Be2SnSiP4 (I-4)

The starting structure is a calculated one from the Open Quantum Materials Database.

r2SCAN: meta-GGA DFT (our DFT code), gave the structure
HSE06: hybrid DFT (our DFT code), at the r2SCAN geometry
PBEsol: plane-wave DFT (our DFT code), relaxed for itself
MACE-MPA-0: machine-learned potential, relaxed for itself

Computing times, on virtual CPUs of a shared AMD EPYC server
Method | k-points | One run
r2SCAN (our DFT code) | 7×7×7 | 57 s on 1 CPU
PBEsol (our DFT code) | 7×7×7 | 28 s on 1 CPU
GLLB-SC (GPAW) | 7×7×7 | not given
HSE06 (our DFT code) | 4×4×4 | 53 s on 1 CPU
M06-SX (VASP) | 4×4×4 | not given
MACE-MPA-0 | n/a | under 1 s on 1 CPU
One run is the wall time to compute the 8-atom cell from scratch, at fixed geometry with those k-points, plus any analysis of its bands, orbitals and charges, which differs between methods.

The formation energy's elemental references include orthorhombic P.

The crystal is tetragonal, I-4 (No. 82), with a = 5.262 Å, c = 10.540 Å. Its sites are Be 2a (0, 0, 0), 2d (1/2, 0, 1/4); Si 2c (0, 1/2, 1/4); P 8g (0.281, 0.272, 0.3673); Sn 2b (0, 0, 1/2). Be has 4 P at 2.17 to 2.21 Å; Si has 4 P at 2.27 Å; Sn has 4 P at 2.49 Å.

Property | Method and value
Band gap (eV) | r2SCAN gives 1.17, HSE06 gives 1.63, PBEsol gives 0.76
Formation energy (eV/atom) | r2SCAN gives −0.360, PBEsol gives −0.298, MACE-MPA-0 gives −0.305
Volume per atom (Å³) | r2SCAN gives 18.24, PBEsol gives 17.95, MACE-MPA-0 gives 18.34
Mean static permittivity | r2SCAN gives 11.0
Bulk modulus (GPa) | PBEsol gives 87, MACE-MPA-0 gives 77
Harmonic-mean electron mass (m_e) | r2SCAN gives 0.326, PBEsol gives 0.319
Harmonic-mean hole mass (m_e) | r2SCAN gives 0.27, PBEsol gives 0.26
Mean electronic permittivity | r2SCAN gives 9.33
Shear modulus (GPa) | PBEsol gives 59, MACE-MPA-0 gives 47

In r2SCAN the gap is indirect; the valence edge is mainly P p; the conduction edge is mainly P p and Sn s.

At 0 K, r2SCAN finds no imaginary vibration at the zone centre.